Crystal record: Zn4N2Se (Cmcm)

This crystal was derived from Ca4N2Se (Cmcm) by replacing Ca by Zn.

Method
VASP relaxed the cell in r2SCAN, with PBE PAW potentials (N, Zn, Se), a 520 eV cutoff, Gaussian smearing of 0.1 eV. A copy was also relaxed with PBEsol (VASP) and the machine-learned potential PET-OMat-S.

Computing times, on virtual CPUs of a shared Intel Xeon server
Method | k-points | One run
r2SCAN (VASP) | 11×11×3 | 5.4 min on 16 CPUs
PBEsol (VASP) | 11×11×3 | 2.8 min on 6 CPUs
PET-OMat-S | n/a | under 1 s on 1 CPU
One run is the wall time to compute the 14-atom cell from scratch, at fixed geometry with those k-points, plus any analysis of its bands, orbitals and charges, which differs between methods.

A machine-learned potential finds that this structure, once disturbed, distorts and gains at least 172 meV per atom. The density of states is a broadened average over interpolated bands, and can be 20% or more from the value at the Fermi level itself.

Structure
The crystal is orthorhombic, Cmcm (No. 63), with a = 3.294 Å, b = 10.787 Å, c = 10.294 Å. Its sites are N 8f (0, 0.6315, 0.0674); Zn 4a (0, 0, 0), 4c (0, 0.5771, 1/4), 8f (0, 0.2542, 0.0985); Se 4c (0, 0.1091, 3/4).

Properties
Property | r2SCAN | PBEsol | PET-OMat-S
Formation energy (eV/atom) | −0.028 | 0.039 | 0.074
Volume per atom (Å³) | 13.06 | 12.84 | 13.50
Density of states within 0.4 eV of E_F (states/eV per atom) | 0.05 | 0.09 | n/a

It has no band gap in r2SCAN.

Stability
At 0 K, PET-OMat-S finds it unstable, with imaginary vibration at the zone centre (down to 140i cm⁻¹).